Relaxed structures: AlB3Sb2As2

In AlB3Sb2As2, every Al atom was replaced by Ga or In. Each began in the structure of AlB3Sb2As2, and the atoms and the lattice relaxed within its symmetry.

AlB3Sb2As2 (Cm), relaxed in LDA (CP2K):
{"group": "Cm", "cell": {"a": 12.118, "b": 3.616, "c": 6.49, "beta": 99.63}, "sites": [["Al", "2a", 0.4404, 0.5, 0.2934], ["As", "2a", 0.0012, 0, 0.9692], ["As", "2a", 0.2578, 0, 0.7594], ["B", "2a", 0.1753, 0, 0.03], ["B", "2a", 0.2005, 0.5, 0.5916], ["B", "2a", 0.4333, 0, 0.8263], ["Sb", "2a", 0.0136, 0.5, 0.5437], ["Sb", "2a", 0.2278, 0.5, 0.2365]]}

GaB3Sb2As2 (Cm), relaxed in PBEsol (our DFT code):
{"group": "Cm", "cell": {"a": 12.157, "b": 3.637, "c": 6.509, "beta": 99.72}, "sites": [["As", "2a", 0.0012, 0, 0.9691], ["As", "2a", 0.2577, 0, 0.7598], ["B", "2a", 0.1757, 0, 0.0306], ["B", "2a", 0.2008, 0.5, 0.5918], ["B", "2a", 0.4334, 0, 0.8262], ["Ga", "2a", 0.44, 0.5, 0.2925], ["Sb", "2a", 0.0132, 0.5, 0.5419], ["Sb", "2a", 0.2281, 0.5, 0.2381]]}

InB3Sb2As2 (Cm), relaxed in PBEsol (our DFT code):
{"group": "Cm", "cell": {"a": 12.263, "b": 3.532, "c": 7.001, "beta": 98.76}, "sites": [["As", "2a", 0.0049, 0, 0.9559], ["As", "2a", 0.2611, 0, 0.7664], ["B", "2a", 0.1771, 0, 0.0157], ["B", "2a", 0.2057, 0.5, 0.6138], ["B", "2a", 0.4344, 0, 0.8253], ["In", "2a", 0.435, 0.5, 0.2792], ["Sb", "2a", 0.0206, 0.5, 0.5665], ["Sb", "2a", 0.2112, 0.5, 0.2273]]}

InB3Sb2As2 (Cm), relaxed in LDA (CP2K):
{"group": "Cm", "cell": {"a": 12.192, "b": 3.527, "c": 6.926, "beta": 98.9}, "sites": [["As", "2a", 0.0046, 0, 0.9566], ["As", "2a", 0.261, 0, 0.7656], ["B", "2a", 0.1769, 0, 0.0169], ["B", "2a", 0.205, 0.5, 0.6119], ["B", "2a", 0.4346, 0, 0.8253], ["In", "2a", 0.4353, 0.5, 0.2811], ["Sb", "2a", 0.0202, 0.5, 0.5659], ["Sb", "2a", 0.2124, 0.5, 0.2268]]}
